Relaxed structures: TlCu2BiCl6

In TlCu2BiCl6, every Cu atom was replaced by Li, Ag or Au. Each began in the structure of TlCu2BiCl6, and the atoms and the lattice relaxed within its symmetry.

TlCu2BiCl6 (R-3), relaxed in PBEsol (GPAW):
{"group": "R-3", "cell": {"a": 6.831, "c": 21.318}, "sites": [["Bi", "3b", 0, 0, 0.5], ["Cl", "18f", 0.0033, 0.353, 0.9065], ["Cu", "6c", 0, 0, 0.2341], ["Tl", "3a", 0, 0, 0]]}

TlCu2BiCl6 (R-3), relaxed in HSE06 (VASP):
{"group": "R-3", "cell": {"a": 6.932, "c": 22.269}, "sites": [["Bi", "3b", 0, 0, 0.5], ["Cl", "18f", 0.0029, 0.3584, 0.0951], ["Cu", "6c", 0, 0, 0.232], ["Tl", "3a", 0, 0, 0]]}

TlLi2BiCl6 (R-3), relaxed in PBEsol (GPAW):
{"group": "R-3", "cell": {"a": 6.569, "c": 22.577}, "sites": [["Bi", "3b", 0, 0, 0.5], ["Cl", "18f", 0.0013, 0.6525, 0.564], ["Li", "6c", 0, 0, 0.17], ["Tl", "3a", 0, 0, 0]]}

TlAg2BiCl6 (R-3), relaxed in PBEsol (GPAW):
{"group": "R-3", "cell": {"a": 6.858, "c": 22.017}, "sites": [["Ag", "6c", 0, 0, 0.1719], ["Bi", "3b", 0, 0, 0.5], ["Cl", "18f", 0.0001, 0.6625, 0.7658], ["Tl", "3a", 0, 0, 0]]}

TlAg2BiCl6 (R-3), relaxed in HSE06 (VASP):
{"group": "R-3", "cell": {"a": 7.026, "c": 22.789}, "sites": [["Ag", "6c", 0, 0, 0.1804], ["Bi", "3b", 0, 0, 0.5], ["Cl", "18f", 0.0029, 0.3491, 0.2321], ["Tl", "3a", 0, 0, 0]]}

TlAu2BiCl6 (R-3), unstable to distortion according to a learned potential, relaxed in PBEsol (GPAW) (doubtful: it relaxed to a cell whose proportions differ from the given one's by over 8%):
{"group": "R-3", "cell": {"a": 7.084, "c": 20.946}, "sites": [["Au", "6c", 0, 0, 0.236], ["Bi", "3b", 0, 0, 0.5], ["Cl", "18f", 0.0005, 0.3151, 0.5742], ["Tl", "3a", 0, 0, 0]]}

TlAu2BiCl6 (R-3), unstable to distortion according to a learned potential, relaxed in HSE06 (VASP) (doubtful: it relaxed to a cell whose proportions differ from the given one's by over 8%):
{"group": "R-3", "cell": {"a": 7.164, "c": 22.041}, "sites": [["Au", "6c", 0, 0, 0.2348], ["Bi", "3b", 0, 0, 0.5], ["Cl", "18f", 0.0038, 0.311, 0.4276], ["Tl", "3a", 0, 0, 0]]}
